Orthorhombic Pt3Fe3Cu2 from first principles

Pt3Fe3Cu2 was built from Ni3Cu5 (Cmmm) by replacing 60% of the Cu by Fe in an ordered pattern, then replacing Ni by Pt.

We optimised the atoms and lattice with plane-wave r2SCAN in our DFT code, keeping the symmetry. For comparison we relaxed it with the hybrid HSE06 (our DFT code) and PBEsol (our DFT code).

Computing times, on virtual CPUs of a shared AMD EPYC server
Method | k-points | One run
r2SCAN (our DFT code) | 8×8×11 | 2 min on 2 CPUs
r2SCAN (GPAW) | 8×8×11 | not given
PBEsol (our DFT code) | 8×8×11 | 2.4 min on 1 CPU
TM (VASP) | 8×8×11 | not given
r2SCAN (our DFT code, second run) | 8×8×11 | 60 s on 2 CPUs
HSE06 (our DFT code) | 7×7×9 | 56 s on 16 CPUs
HSE12s (our DFT code) | 7×7×9 | 56 s on 16 CPUs
PBEsol+DMFT (w2dynamics) | 10×6×6 | not given
One run is the wall time to compute the 8-atom cell from scratch, at fixed geometry with those k-points, plus any analysis of its bands, orbitals and charges, which differs between methods. DMFT's k-points and times are for primitive cells, which can have fewer atoms, and one run covers its bands and all the iterations of its loop.

HSE06 tends to make a metal's bands too wide and its moments too large, so a GGA is often nearer to measurement. The density of states is a broadened average over interpolated bands, and can be 20% or more from the value at the Fermi level itself. Bulk Pt3Fe3Cu2 was computed with parallel spins. At its relaxed geometry under PBEsol, the lower of two antiparallel starts ends within 15 meV per magnetic atom, so the true order is left open.

The crystal is orthorhombic (Cmmm). Its primitive cell in POSCAR format:
Pt3Fe3Cu2
1.0
3.9294 -3.5763 0
3.9294 3.5763 0
0 0 3.8027
Pt Fe Cu
3 3 2
Direct
0 0 0
0.2639 0.2639 0.5
0.7361 0.7361 0.5
0.5 0.5 0
0.7516 0.2484 0.5
0.2484 0.7516 0.5
0 0.5 0
0.5 0 0

Formation energy (eV/atom): r2SCAN gives −0.207, HSE06 gives −0.340, PBEsol gives −0.092
Spin moment per atom (μB): r2SCAN gives 1.33, HSE06 gives 1.39, PBEsol gives 1.26
Volume per atom (Å³): r2SCAN gives 13.36, HSE06 gives 13.69, PBEsol gives 13.00
Density of states at E_F (states/eV per atom): r2SCAN gives 0.52, HSE06 gives 0.34, PBEsol gives 0.69
Highest phonon at Γ (cm⁻¹): PBEsol gives 248

It has no band gap in r2SCAN, and the states at the Fermi level are mainly Fe d and Pt d. It has none in HSE06 or HSE12s either. The force field EAM has no result, as it relaxes the crystal to another structure. Dynamical mean-field theory (PBEsol+DMFT in w2dynamics; U = 6.6 eV and J = 0.82 eV on Fe d) describes the paramagnet at 600 K. Such results depend on U and J. The paramagnet is a bad metal, in which d electrons of Fe scatter too strongly to form quasiparticles, so it has no mass enhancement. It has unscreened d moments of up to 2.7 μB.

At 0 K, PBEsol finds no imaginary vibration at the zone centre.